Relaxed structures: Hf3TiS8

In Hf3TiS8, every Ti atom was replaced by V, Zr or Sn. Each began in the structure of Hf3TiS8, and the atoms and the lattice relaxed within its symmetry.

Hf3TiS8 (P2/m), relaxed in PBE+D3(BJ) (GPAW):
{"group": "P2/m", "cell": {"a": 6.153, "b": 3.554, "c": 11.403, "beta": 90.05}, "sites": [["Hf", "1a", 0, 0, 0], ["Hf", "1c", 0, 0, 0.5], ["Hf", "1e", 0.5, 0.5, 0], ["S", "2m", 0.3336, 0, 0.1298], ["S", "2m", 0.3442, 0, 0.6226], ["S", "2n", 0.1665, 0.5, 0.8698], ["S", "2n", 0.1775, 0.5, 0.3743], ["Ti", "1h", 0.5, 0.5, 0.5]]}

Hf3ZrS8 (P2/m), relaxed in PBE+D3(BJ) (GPAW):
{"group": "P2/m", "cell": {"a": 6.256, "b": 3.613, "c": 11.494, "beta": 90.01}, "sites": [["Hf", "1a", 0, 0, 0], ["Hf", "1c", 0, 0, 0.5], ["Hf", "1e", 0.5, 0.5, 0], ["S", "2m", 0.3315, 0, 0.3727], ["S", "2m", 0.3333, 0, 0.8734], ["S", "2n", 0.1649, 0.5, 0.627], ["S", "2n", 0.1667, 0.5, 0.1266], ["Zr", "1h", 0.5, 0.5, 0.5]]}

Hf3SnS8 (P2/m), relaxed in PBE+D3(BJ) (GPAW):
{"group": "P2/m", "cell": {"a": 6.299, "b": 3.618, "c": 11.566, "beta": 90.65}, "sites": [["Hf", "1a", 0, 0, 0], ["Hf", "1c", 0, 0, 0.5], ["Hf", "1e", 0.5, 0.5, 0], ["S", "2m", 0.3301, 0, 0.875], ["S", "2m", 0.333, 0, 0.3722], ["S", "2n", 0.1609, 0.5, 0.6278], ["S", "2n", 0.1694, 0.5, 0.1256], ["Sn", "1h", 0.5, 0.5, 0.5]]}

Hf3ZrS8 (P2/m), held on the lattice of Hf3TiS8, relaxed in PBE+D3(BJ) (GPAW):
{"group": "P2/m", "cell": {"a": 6.151, "b": 3.555, "c": 11.401, "beta": 90.05}, "sites": [["Hf", "1a", 0, 0, 0], ["Hf", "1c", 0, 0, 0.5], ["Hf", "1e", 0.5, 0.5, 0], ["S", "2m", 0.3319, 0, 0.6304], ["S", "2m", 0.3336, 0, 0.1297], ["S", "2n", 0.1647, 0.5, 0.3699], ["S", "2n", 0.1664, 0.5, 0.8703], ["Zr", "1h", 0.5, 0.5, 0.5]]}
